Relaxed structures: La3Y

The outermost plane of La on both faces of a (0001) film of La3Y was replaced by Ca, Pr or Sm. The film has 12 atoms in its cell. They relaxed, at the in-plane lattice that an earlier step gave it.

A (0001) film of La3Y, about 9 Å thick, relaxed in PBE (VASP):
12
Lattice="7.506 0 0 -3.753 6.5004 0 0 0 18.9947" pbc="T T F"
Y 3.753 2.167 6.539
La 0 2.182 6.553
La -1.863 5.409 6.553
La 1.863 5.409 6.553
La 1.914 1.105 9.497
La 5.592 1.105 9.497
Y 0 4.334 9.497
La 3.753 4.29 9.497
La 0 2.182 12.442
La -1.863 5.409 12.442
La 1.863 5.409 12.442
Y 3.753 2.167 12.455

A (0001) film of La3Y, about 9 Å thick, with Ca for the outermost La, relaxed in PBE (VASP):
12
Lattice="7.506 0 0 -3.753 6.5004 0 0 0 18.9256" pbc="T T F"
Ca 0 2.149 6.38
Ca -1.892 5.426 6.38
Ca 1.892 5.426 6.38
Y 3.753 2.167 7.171
La 1.656 0.956 9.463
La 5.85 0.956 9.463
Y 0 4.334 9.463
La 3.753 4.588 9.463
Y 3.753 2.167 11.754
Ca 0 2.149 12.545
Ca -1.892 5.426 12.545
Ca 1.892 5.426 12.545
